Relaxed structures: TbIr2Ge2

Films of TbIr2Ge2 with (100) faces were cut to different thicknesses. Each has the bulk's composition, and bare surfaces. The in-plane lattice was held at the bulk's, and all atoms relaxed.

TbIr2Ge2 (P4/nmm), spin-polarized, relaxed in PBEsol:
{"group": "P4/nmm", "origin": 2, "cell": {"a": 4.171, "c": 10.059}, "sites": [["Ge", "2b", 0.25, 0.75, 0.5], ["Ge", "2c", 0.25, 0.25, 0.1322], ["Ir", "2a", 0.25, 0.75, 0], ["Ir", "2c", 0.25, 0.25, 0.3701], ["Tb", "2c", 0.25, 0.25, 0.7479]]}

The (100) surface of TbIr2Ge2 (P4/nmm), 6.3 Å film, spin-polarized, relaxed in PBEsol:
15
Lattice="4.171 0 0 0 10.0585 0 0 0 17.171" pbc="T T F"
Ge 0 1.275 6.332
Ge 2.085 5.006 6.353
Ir 0 3.725 6.504
Ir 2.085 0.142 6.72
Tb 0 7.572 6.744
Tb 2.085 2.538 8.586
Ge 0 4.948 8.586
Ir 2.085 6.295 8.586
Ge 2.085 8.698 8.586
Ir 0 9.975 8.586
Tb 0 7.572 10.427
Ir 2.085 0.142 10.451
Ir 0 3.725 10.667
Ge 0 1.275 10.839
Ge 2.085 5.006 10.818

The (100) surface of TbIr2Ge2 (P4/nmm), 8.3 Å film, spin-polarized, relaxed in PBEsol:
20
Lattice="4.171 0 0 0 10.0585 0 0 0 19.2565" pbc="T T F"
Ge 0 1.135 6.347
Ge 2.085 4.922 6.287
Ir 0 3.609 6.4
Tb 0 7.576 6.821
Ir 2.085 10.054 6.791
Tb 2.085 2.5 8.381
Ge 0 4.873 8.51
Ir 2.085 6.207 8.483
Ir 0 9.941 8.631
Ge 2.085 8.614 8.754
Ge 0 1.445 10.503
Ir 2.085 0.117 10.626
Ge 2.085 5.186 10.746
Ir 0 3.851 10.774
Tb 0 7.559 10.875
Tb 2.085 2.483 12.436
Ir 0 0.005 12.465
Ir 2.085 6.45 12.856
Ge 2.085 8.924 12.909
Ge 0 5.136 12.97
